Relaxed structures: RbTe

In RbTe, one Te atom in 18 (site 2 of 2) was replaced by P or Bi. All runs used one cell of 36 atoms, in which the atoms and the lattice relaxed.

RbTe (P-62m), relaxed in r2SCAN:
{"group": "P-62m", "cell": {"a": 10.008, "c": 6.679}, "sites": [["Rb", "3f", 0, 0.3186, 0], ["Rb", "3g", 0, 0.6526, 0.5], ["Te", "2e", 0, 0, 0.2906], ["Te", "4h", "1/3", "2/3", 0.2105]]}

RbTe (P-62m), relaxed in PBEsol:
{"group": "P-62m", "cell": {"a": 9.937, "c": 6.372}, "sites": [["Rb", "3f", 0, 0.6569, 0], ["Rb", "3g", 0, 0.3233, 0.5], ["Te", "2e", 0, 0, 0.2202], ["Te", "4h", "1/3", "2/3", 0.279]]}

RbTe (P-62m), relaxed in r2SCAN+rVV10:
{"group": "P-62m", "cell": {"a": 9.908, "c": 6.582}, "sites": [["Rb", "3f", 0, 0.6531, 0], ["Rb", "3g", 0, 0.3192, 0.5], ["Te", "2e", 0, 0, 0.2122], ["Te", "4h", "1/3", "2/3", 0.2866]]}

P substituting for Te (site 2 of 2) in RbTe (P-62m), 1 in 18, spin-polarized, relaxed in r2SCAN (doubtful: the cells may differ in a second way, such as a distortion that only some of them made, so their differences needn't come from the stated change):
{"group": "R3", "cell": {"a": 17.404, "c": 19.516}, "sites": [["P", "3a", 0, 0, 0.0661], ["Rb", "9b", 0.102, 0.215, 0.4989], ["Rb", "9b", 0.1059, 0.2217, 0.8321], ["Rb", "9b", 0.1062, 0.2221, 0.1678], ["Rb", "9b", 0.2122, 0.7857, 0.6677], ["Rb", "9b", 0.2177, 0.7816, 0.3345], ["Rb", "9b", 0.2177, 0.7815, 0.9981], ["Te", "3a", 0, 0, 0.2534], ["Te", "3a", 0, 0, 0.3968], ["Te", "3a", 0, 0, 0.6004], ["Te", "3a", 0, 0, 0.7438], ["Te", "3a", 0, 0, 0.944], ["Te", "9b", 0.0001, 0.6656, 0.2383], ["Te", "9b", 0.0001, 0.3341, 0.7503], ["Te", "9b", 0.001, 0.3335, 0.5827], ["Te", "9b", 0.0016, 0.6672, 0.0948]]}

P substituting for Te (site 2 of 2) in RbTe (P-62m), 1 in 18, spin-polarized, relaxed in PBEsol (doubtful: the cells may differ in a second way, such as a distortion that only some of them made, so their differences needn't come from the stated change):
{"group": "R3", "cell": {"a": 17.23, "c": 18.87}, "sites": [["P", "3a", 0, 0, 0.0804], ["Rb", "9b", 0.1027, 0.2162, 0.4985], ["Rb", "9b", 0.1054, 0.2198, 0.8332], ["Rb", "9b", 0.1071, 0.5501, 0.8325], ["Rb", "9b", 0.2148, 0.7847, 0.671], ["Rb", "9b", 0.2178, 0.436, 0.9962], ["Rb", "9b", 0.2189, 0.4378, 0.3336], ["Te", "3a", 0, 0, 0.2433], ["Te", "3a", 0, 0, 0.3925], ["Te", "3a", 0, 0, 0.596], ["Te", "3a", 0, 0, 0.7444], ["Te", "3a", 0, 0, 0.9516], ["Te", "9b", 0.0004, 0.3329, 0.4166], ["Te", "9b", 0.0013, 0.3336, 0.5829], ["Te", "9b", 0.0018, 0.671, 0.4251], ["Te", "9b", 0.0045, 0.6693, 0.5742]]}

P substituting for Te (site 2 of 2) in RbTe (P-62m), 1 in 18, spin-polarized, relaxed in r2SCAN+rVV10 (doubtful: the cells may differ in a second way, such as a distortion that only some of them made, so their differences needn't come from the stated change):
{"group": "R3", "cell": {"a": 17.216, "c": 19.314}, "sites": [["P", "3a", 0, 0, 0.0668], ["Rb", "9b", 0.1021, 0.2151, 0.499], ["Rb", "9b", 0.1057, 0.2209, 0.8325], ["Rb", "9b", 0.1059, 0.2214, 0.1671], ["Rb", "9b", 0.2128, 0.7847, 0.6684], ["Rb", "9b", 0.2175, 0.781, 0.998], ["Rb", "9b", 0.2177, 0.7814, 0.3342], ["Te", "3a", 0, 0, 0.2529], ["Te", "3a", 0, 0, 0.3976], ["Te", "3a", 0, 0, 0.5991], ["Te", "3a", 0, 0, 0.7438], ["Te", "3a", 0, 0, 0.9433], ["Te", "9b", 0.0001, 0.6655, 0.2391], ["Te", "9b", 0.0008, 0.3334, 0.0835], ["Te", "9b", 0.001, 0.3337, 0.583], ["Te", "9b", 0.0017, 0.6669, 0.0941]]}

Bi substituting for Te (site 2 of 2) in RbTe (P-62m), 1 in 18, spin-polarized, relaxed in r2SCAN:
36
Lattice="10.0461 -0.0303 6.6301 -5.057 8.7565 6.6424 -4.9971 -8.7133 6.6306" pbc="T T T"
Te -0.036 -0.069 1.947
Te -0.027 -0.08 4.746
Rb -1.613 2.879 6.496
Rb -1.504 -2.81 6.663
Rb 3.228 -0.035 6.688
Te -0.032 5.823 7.872
Te 0.07 -5.816 8.05
Te 4.995 2.916 8.049
Te -5.045 2.992 8.044
Te 5.022 -2.918 8.068
Bi -4.807 -3.323 8.441
Te -0.007 0.063 8.535
Rb -3.415 0.232 9.94
Rb 1.67 3.119 9.902
Rb -3.228 5.722 9.906
Rb 1.798 -2.983 10.006
Rb 6.501 -0.054 10.023
Rb -3.075 -6.029 10.084
Te 0.031 0.043 11.336
Te -5.177 -2.598 11.454
Te 0.065 -5.825 11.874
Te 4.954 2.896 11.864
Te -5.05 2.966 11.881
Te -0.041 5.851 11.869
Te 4.947 -2.801 12.177
Rb -1.678 -2.766 13.131
Rb 3.404 -6.076 13.268
Rb -6.872 0.057 13.254
Rb -1.604 2.835 13.268
Rb 3.35 5.939 13.276
Rb 3.151 0.073 13.394
Te -0.079 0.034 15.175
Rb -3.545 -0.053 16.521
Rb 1.522 -2.992 16.584
Rb 1.656 3.125 16.671
Te -0.055 0.034 17.972

Bi substituting for Te (site 2 of 2) in RbTe (P-62m), 1 in 18, spin-polarized, relaxed in PBEsol:
36
Lattice="9.9996 -0.0306 6.3282 -5.0145 8.6795 6.3103 -4.9734 -8.6693 6.3283" pbc="T T T"
Te -0.108 -0.004 1.804
Te 0.05 -0.181 4.615
Rb -1.603 2.928 6.179
Rb -1.508 -2.841 6.332
Rb 3.279 -0.058 6.426
Te 0.065 -5.716 7.747
Te -4.994 3.024 7.719
Te 4.948 2.962 7.737
Te -0.018 5.797 7.688
Te 5.005 -2.91 7.765
Te -0.064 0.184 8.031
Bi -4.742 -3.426 8.053
Rb -3.358 0.181 9.443
Rb -3.233 5.69 9.432
Rb 1.779 -2.967 9.508
Rb 1.67 3.04 9.473
Rb 6.526 -0.069 9.552
Rb -3.074 -6.082 9.667
Te 0.075 -0.08 10.843
Te -5.135 -2.61 10.907
Te -5.049 2.827 11.239
Te 4.987 2.799 11.231
Te -0.022 5.801 11.172
Te 0.064 -5.87 11.255
Te 4.911 -2.778 11.547
Rb -1.701 -2.807 12.535
Rb 3.34 -6.037 12.602
Rb -1.607 2.853 12.58
Rb 3.315 5.852 12.615
Rb -6.787 0.02 12.708
Rb 3.174 0.096 12.78
Te -0.101 0.093 14.381
Rb 1.54 -2.958 15.766
Rb -3.451 -0.051 15.755
Rb 1.641 3.055 15.882
Te 0.052 -0.041 17.19

Bi substituting for Te (site 2 of 2) in RbTe (P-62m), 1 in 18, spin-polarized, relaxed in r2SCAN+rVV10:
36
Lattice="9.9466 0.015 6.5391 -4.9635 8.6498 6.5448 -4.9737 -8.6367 6.5197" pbc="T T T"
Te 0 -0.036 1.886
Te -0.028 -0.077 4.683
Rb -1.565 2.85 6.379
Rb -1.566 -2.732 6.647
Rb 3.203 -0.013 6.561
Te -0.018 5.748 7.789
Te -4.956 2.938 7.943
Te 4.959 2.903 7.946
Te 0.013 -5.73 7.957
Te 4.961 -2.871 7.96
Bi -5.145 -3.303 8.267
Te 0.039 0.09 8.395
Rb 6.469 -0.019 9.837
Rb -3.331 0.232 9.769
Rb 1.693 3.085 9.767
Rb -3.185 5.663 9.777
Rb -3.166 -5.853 9.925
Rb 1.775 -2.951 9.855
Te 0.073 0.057 11.194
Te -4.868 -2.571 11.318
Te -0.005 -5.758 11.658
Te 4.922 2.872 11.678
Te -4.998 2.966 11.692
Te 0.004 5.791 11.665
Te 4.975 -2.801 11.902
Rb 3.307 -6.009 12.982
Rb -1.597 -2.721 12.994
Rb -6.749 0.046 13.037
Rb -1.581 2.816 13.069
Rb 3.35 5.897 13.106
Rb 3.182 0.063 13.185
Te -0.03 0.037 14.935
Rb -3.487 -0.049 16.267
Rb 1.515 -2.979 16.426
Rb 1.679 3.073 16.406
Te -0.022 0.009 17.728
